Relaxed structures: SnSeTe

The amount of I in a sheet of SnSeTe was varied, by putting it in place of one Se atom in cells of 36, 21 and 12 atoms. In each cell the atoms and the in-plane lattice relaxed.

I substituting for Se in a sheet of SnSeTe, 8.33% I, relaxed in PBEsol (GPAW):
36
Lattice="0 13.6847 0 -11.8513 -6.8424 0 0 0 16.3442" pbc="T T F"
Te -5.952 -1.163 6.494
Te -2.021 -1.167 6.456
Te -9.876 -1.087 6.456
Te -11.845 2.315 6.494
Te -7.907 2.315 6.494
Te -3.917 2.269 6.494
Te -5.88 5.675 6.456
Te -1.949 5.679 6.494
Te -3.984 9.111 6.494
Te -11.812 -4.584 6.63
Te -7.94 -4.584 6.63
Te -9.876 5.747 6.63
Sn -5.918 -3.417 8.333
Sn -9.876 -3.243 8.294
Sn -0.155 -0.089 8.294
Sn -7.893 0.037 8.276
Sn -3.986 -0.012 8.276
Sn -9.876 3.413 8.333
Sn -5.898 3.397 8.276
Sn -1.983 3.425 8.333
Sn -7.746 6.753 8.294
Sn -3.915 6.831 8.276
Sn -0.007 6.879 8.276
Sn -2.003 10.239 8.276
Se -3.95 -2.28 9.844
Se -9.876 1.139 9.844
Se -5.926 1.14 9.837
Se -3.951 4.562 9.844
Se -1.975 7.983 9.837
Se -11.847 -2.216 9.863
Se -7.905 -2.216 9.863
Se -2.03 1.104 9.863
Se -7.842 4.532 9.863
Se -5.871 7.947 9.863
Se -0.058 11.375 9.863
I -9.876 -5.702 10.268

I substituting for Se in a sheet of SnSeTe, 14.3% I, relaxed in PBEsol (GPAW):
21
Lattice="-1.9845 10.3117 0 -7.9379 -6.8744 0 0 0 16.3442" pbc="T T F"
Te -2.01 -1.212 6.438
Te -5.998 -1.09 6.438
Te -3.899 2.302 6.438
Te -1.984 5.729 6.523
Te -7.888 -4.608 6.603
Te -7.941 2.347 6.603
Te -6 5.698 6.603
Sn -3.969 0 8.215
Sn -5.951 -3.262 8.266
Sn -0.153 -0.086 8.266
Sn -7.963 0.021 8.315
Sn -5.803 3.347 8.266
Sn -1.954 3.448 8.315
Sn -3.974 6.843 8.315
Se -3.967 -2.228 9.823
Se -5.899 1.112 9.823
Se -2.04 1.116 9.823
Se -7.923 -2.24 9.867
Se -3.932 4.544 9.867
Se -2.037 8.008 9.867
I -7.938 4.583 10.233

I substituting for Se in a sheet of SnSeTe, 25% I, relaxed in PBEsol (GPAW):
12
Lattice="7.9891 0 0 -3.9945 6.9188 0 0 0 16.3442" pbc="T T F"
Te 1.997 5.766 6.356
Te 0.003 2.305 6.571
Te 3.992 2.305 6.571
Te -1.997 5.769 6.571
Sn 1.997 3.586 8.219
Sn 0.109 6.856 8.219
Sn 3.885 6.856 8.219
Sn -1.997 3.459 8.367
Se 5.992 1.07 9.841
Se 0.072 4.654 9.841
Se 3.922 4.654 9.841
I 1.997 1.153 10.188

I substituting for Se in a sheet of SnSeTe, 25% I, relaxed in r2SCAN (GPAW):
12
Lattice="8.0928 0 0 -4.0464 7.0085 0 0 0 16.3442" pbc="T T F"
Te 2.023 5.84 6.373
Te 0.013 2.329 6.58
Te 4.033 2.329 6.58
Te -2.023 5.856 6.58
Sn 2.023 3.635 8.224
Sn 0.113 6.943 8.224
Sn 3.933 6.943 8.224
Sn -2.023 3.504 8.338
Se 6.07 1.101 9.824
Se 0.058 4.706 9.824
Se 3.988 4.706 9.824
I 2.023 1.168 10.207
